Relaxed structures: BaAg2SnTeS2Se

In BaAg2SnTeS2Se, every Sn atom was replaced by Ti, Hf or Pb. Each began in the structure of BaAg2SnTeS2Se, and the atoms and the lattice relaxed within its symmetry.

BaAg2SnTeS2Se (P1), relaxed in MS1 (VASP):
8
Lattice="6.8618 -0.0658 0.0086 -1.3264 6.7559 -0.0174 -2.4826 -3.5792 5.0672" pbc="T T T"
Ag 2.013 2.409 0.079
S 5.173 1.569 0.514
Te -0.199 -1.46 2.544
S 1.717 2.553 2.482
Sn -0.712 2.662 2.469
Ba 3.216 -0.47 2.57
Se -1.755 1.615 4.552
Ag -2.354 -3.483 4.941

BaAg2TiTeS2Se (P1), relaxed in MS1 (VASP):
8
Lattice="6.6137 -0.1457 0.2982 -1.3418 6.7433 -0.513 -2.1515 -3.8588 5.2376" pbc="T T T"
Ag 2.566 1.943 0.14
S 4.946 1.316 0.907
Ti -0.731 2.501 2.416
S 1.553 2.526 2.352
Te -0.262 -1.72 2.796
Ba 3.062 -0.649 2.797
Ag 3.349 3.245 4.233
Se -1.595 1.438 4.399
